Ti7NbC4 (R3m)

The starting structure is that of Ti2C (Fd-3m), with 1/8 of the Ti replaced by Nb in one ordered arrangement.

PBE: plane-wave DFT (VASP), gave the structure
SevenNet-l3i5: machine-learned potential, relaxed for itself

Computing times, on virtual CPUs of a shared server
Method | k-points | One run
PBE (VASP) | 6×6×6 | 3.4 min on 2 CPUs
SevenNet-l3i5 | n/a | under 1 s on 1 CPU
One run is the wall time to compute the 12-atom cell from scratch, at fixed geometry with those k-points, plus any analysis of its bands, orbitals and charges, which differs between methods.

The density of states is a broadened average over interpolated bands, and can be 20% or more from the value at the Fermi level itself. The formation energy's elemental references include diamond-cubic C.

The crystal is trigonal (R3m). Its primitive cell in extended XYZ format, in Å:
12
Lattice="3.0653 1.7698 4.9853 -3.0653 1.7698 4.9853 0 -3.5396 4.9853" pbc="T T T"
C 0 0 13.077
C -1.543 -0.891 10.608
C 1.543 -0.891 10.608
C 0 1.782 10.608
Ti 1.611 0.93 4.391
Ti 0 0 1.777
Ti -1.611 0.93 4.391
Ti 0 1.851 6.829
Ti -1.603 -0.925 6.829
Ti 1.603 -0.925 6.829
Ti 0 -1.86 4.391
Nb 0 0 9.397

At 0 K, SevenNet-l3i5 finds no imaginary vibration at the zone centre.

Property | Method and value
Formation energy (eV/atom) | PBE gives −0.676, SevenNet-l3i5 gives −0.676
Bulk modulus (GPa) | SevenNet-l3i5 gives 124
Density of states within 0.4 eV of E_F (states/eV per atom) | PBE gives 0.57

The tight-binding model GFN1-xTB disagrees on the bulk modulus, giving 200 GPa.